Relaxed structures: Cd3SSe2

Superlattices of Cd3SSe2 and Cd3STe2 were built with (001) interfaces. Each has n planes of Se and then n of Te, and n was varied. Each stands free: its atoms and lattice relaxed, so the two kinds of layer share one in-plane lattice. The two pure crystals are given unstrained, in the same structure.

Cd3STeSe (Pmm2), 2 + 2 superlattice, relaxed in PBEsol (VASP):
{"group": "Pmm2", "cell": {"a": 4.351, "b": 13.058, "c": 12.191}, "sites": [["Cd", "1b", 0, 0.5, 0.0259], ["Cd", "1b", 0, 0.5, 0.4977], ["Cd", "1c", 0.5, 0, 0.2523], ["Cd", "1c", 0.5, 0, 0.7726], ["Cd", "2g", 0, 0.1576, 0.0055], ["Cd", "2g", 0, 0.1578, 0.4825], ["Cd", "2h", 0.5, 0.3369, 0.249], ["Cd", "2h", 0.5, 0.3483, 0.7379], ["S", "1a", 0, 0, 0.3621], ["S", "1a", 0, 0, 0.8847], ["S", "1d", 0.5, 0.5, 0.136], ["S", "1d", 0.5, 0.5, 0.6099], ["Se", "2g", 0, 0.3335, 0.3722], ["Se", "2h", 0.5, 0.1663, 0.1292], ["Te", "2g", 0, 0.3362, 0.8795], ["Te", "2h", 0.5, 0.1636, 0.6236]]}
